Computed properties of Ta2V3Ni (R-3m)

The starting structure is a calculated one from the Alexandria database (agm005842761).

We optimised the atoms and lattice with plane-wave r2SCAN in our DFT code, keeping the symmetry. We then ran RPA@r2SCAN (VASP) on the result. For comparison we relaxed it with the hybrid HSE06 (our DFT code) and PBEsol (our DFT code).

Computing times, on virtual CPUs of a shared AMD EPYC server
Method | k-points | One run
r2SCAN (our DFT code) | 9×9×9 | 40 s on 1 CPU
PBEsol (our DFT code) | 9×9×9 | 31 s on 1 CPU
MS-PBEl (VASP) | 9×9×9 | not given
r2SCAN+rVV10 (our DFT code) | 9×9×9 | 25 s on 1 CPU
HSE06 (our DFT code) | 7×7×7 | 34 s on 4 CPUs
RPA@r2SCAN (VASP) | n/a | not given
One run is the wall time to compute the 6-atom cell from scratch, at fixed geometry with those k-points, plus any analysis of its bands, orbitals and charges, which differs between methods. The RPA's time for a cell covers about twenty starts of its program, on the primitive cell and several k-meshes, which count as one run.

The properties listed below are for a state with no moment on Ni. The RPA's numerical error is about 5 meV per atom in a crystal with a clear gap and 15 in one without, or at times three times that, so it doesn't resolve smaller differences. Its formation energies count from magnetic elements whose own energies can be 0.1 to 0.2 eV per atom off. HSE06 tends to make a metal's bands too wide and its moments too large, so a GGA is often nearer to measurement. The density of states is a broadened average over interpolated bands, and can be 20% or more from the value at the Fermi level itself.

data_Ta2V3Ni
_symmetry_space_group_name_H-M 'R-3m'
_symmetry_Int_Tables_number 166
_cell_length_a 4.903
_cell_length_b 4.903
_cell_length_c 12.407
_cell_angle_alpha 90
_cell_angle_beta 90
_cell_angle_gamma 120
loop_
_atom_site_label
_atom_site_fract_x
_atom_site_fract_y
_atom_site_fract_z
V1 0 0.5 0.5
Ni1 0 0 0
Ta1 0 0 0.372

Property | r2SCAN | HSE06 | PBEsol | RPA@r2SCAN
Formation energy (eV/atom) | −0.158 | −0.140 | −0.160 | −0.121
Volume per atom (Å³) | 14.35 | 14.24 | 14.08 | n/a
Bulk modulus (GPa) | 216 | 224 | 219 | n/a
Density of states at E_F (states/eV per atom) | 1.08 | 0.87 | 1.12 | n/a
Shear modulus (GPa) | 89 | n/a | 91 | n/a
Debye temperature from elasticity (K) | 390 | n/a | 392 | n/a

It has no band gap in r2SCAN, and the states at the Fermi level are mainly V d and Ta d. It has none in HSE06 either.

At 0 K, PBEsol finds no imaginary vibration at the zone centre.